Relaxed structures: Ba3Al2Si2

The amount of Ge in Ba3Al2Si2 was varied, by putting it in place of one Si atom in cells of 35 and 14 atoms. In each cell the atoms and the lattice relaxed.

Ba3Al2Si2 (Immm), relaxed in PBE (CP2K):
{"group": "Immm", "cell": {"a": 4.313, "b": 5.106, "c": 20.199}, "sites": [["Al", "4i", 0, 0, 0.0652], ["Ba", "2c", 0, 0, 0.5], ["Ba", "4j", 0, 0.5, 0.1843], ["Si", "4j", 0, 0.5, 0.3673]]}

Ge substituting for Si in Ba3Al2Si2 (Immm), 10% Ge, relaxed in PBEsol (VASP):
35
Lattice="8.5301 -5.0168 0 4.2682 10.039 0 6.3992 2.5111 9.8926" pbc="T T T"
Al 4.266 0.001 1.298
Al 8.529 0.004 1.298
Al 4.25 5.019 1.292
Al 8.55 5.022 1.292
Al 12.8 5.021 1.298
Si 6.398 0.004 2.654
Si 10.659 0.001 2.655
Ge 6.4 5.021 2.689
Si 10.671 5.023 2.655
Si 6.402 10.037 2.654
Ba 8.531 -2.507 3.677
Ba 4.259 2.504 3.679
Ba 8.538 2.507 3.679
Ba 12.792 2.518 3.679
Ba 8.541 7.537 3.679
Ba 10.666 0.003 6.215
Ba 6.4 5.021 6.226
Ba 10.664 5.022 6.215
Ba 14.93 5.022 6.214
Ba 10.668 10.041 6.214
Si 12.797 -2.508 7.236
Si 8.533 2.509 7.237
Si 12.797 2.515 7.237
Si 8.532 7.532 7.236
Si 12.799 7.532 7.237
Al 6.399 2.509 8.594
Al 10.665 2.512 8.593
Al 14.93 2.515 8.594
Al 10.665 7.531 8.59
Al 14.933 7.532 8.59
Ba 12.799 0.006 9.89
Ba 8.53 5.019 9.89
Ba 12.798 5.022 9.89
Ba 17.064 5.023 9.887
Ba 12.8 10.041 9.89

Ge substituting for Si in Ba3Al2Si2 (Immm), 10% Ge, relaxed in PBE (CP2K):
35
Lattice="8.6413 -5.1236 0 4.3231 10.2514 0 6.4822 2.5639 10.0819" pbc="T T T"
Ba 6.481 2.566 0.001
Ba 6.484 7.687 0.001
Al 4.321 0.001 1.31
Al 8.639 0.001 1.311
Al 4.287 5.124 1.3
Al 8.678 5.129 1.3
Al 12.968 5.128 1.311
Si 6.481 0 2.677
Si 10.793 -0.001 2.68
Ge 6.483 5.127 2.72
Si 10.814 5.13 2.68
Si 6.485 10.253 2.677
Ba 8.642 -2.561 3.712
Ba 4.311 2.549 3.717
Ba 8.65 2.551 3.716
Ba 12.956 2.578 3.716
Ba 8.654 7.704 3.717
Ba 10.807 0.002 6.37
Ba 6.483 5.127 6.384
Ba 10.8 5.128 6.37
Ba 15.122 5.128 6.371
Ba 10.808 10.253 6.371
Si 12.965 -2.564 7.398
Si 8.644 2.56 7.402
Si 12.963 2.57 7.402
Si 8.642 7.693 7.398
Si 12.965 7.69 7.402
Al 6.483 2.56 8.769
Al 10.803 2.565 8.768
Al 15.124 2.57 8.769
Al 10.802 7.69 8.763
Al 15.128 7.691 8.763
Ba 12.967 0.008 10.078
Ba 8.639 5.122 10.078
Ba 17.286 5.129 10.073

Ge substituting for Si in Ba3Al2Si2 (Immm), 25% Ge, relaxed in PBEsol (VASP):
14
Lattice="4.2654 5.0201 0 4.2652 -5.02 0 2.1327 2.5101 -9.9172" pbc="T T T"
Al 2.15 2.509 -8.624
Al 6.38 2.511 -8.624
Si 4.265 2.51 -7.256
Ge 8.531 2.51 -7.228
Ba 6.398 0 -6.232
Ba 6.398 5.02 -6.232
Ba 4.265 -2.51 -3.673
Ba 4.265 2.51 -3.685
Si 2.133 0 -2.664
Si 6.398 0 -2.66
Al 4.263 0.003 -1.306
Al 4.268 5.017 -1.306
Ba 6.397 -2.504 -0.008
Ba 6.399 2.504 -0.008

Ge substituting for Si in Ba3Al2Si2 (Immm), 25% Ge, relaxed in r2SCAN (VASP):
14
Lattice="4.3163 5.1518 0 4.3164 -5.1519 0 2.1581 2.5759 -9.9893" pbc="T T T"
Al 2.178 2.575 -8.699
Al 6.455 2.576 -8.699
Si 4.316 2.576 -7.332
Ge 8.633 2.576 -7.298
Ba 6.474 0 -6.304
Ba 6.474 5.152 -6.305
Ba 4.316 -2.576 -3.675
Ba 4.316 2.576 -3.686
Si 2.158 0 -2.663
Si 6.474 0 -2.657
Al 4.313 0.002 -1.304
Al 4.319 5.149 -1.304
Ba 6.474 -2.569 -0.006
Ba 6.475 2.568 -0.006

Ge substituting for Si in Ba3Al2Si2 (Immm), 25% Ge, relaxed in PBE (CP2K):
14
Lattice="4.3297 5.1341 0 4.3298 -5.1341 0 2.1649 2.5671 -10.1047" pbc="T T T"
Al 2.2 2.566 -8.806
Al 6.459 2.568 -8.806
Si 4.33 2.567 -7.419
Ge 8.659 2.567 -7.39
Ba 6.495 0 -6.379
Ba 6.495 5.134 -6.38
Ba 4.33 -2.567 -3.698
Ba 4.33 2.567 -3.719
Si 2.165 0 -2.691
Si 6.495 0 -2.68
Al 4.323 0.004 -1.322
Al 4.336 5.13 -1.322
Ba 6.494 -2.552 -0.008
Ba 6.495 2.552 -0.008
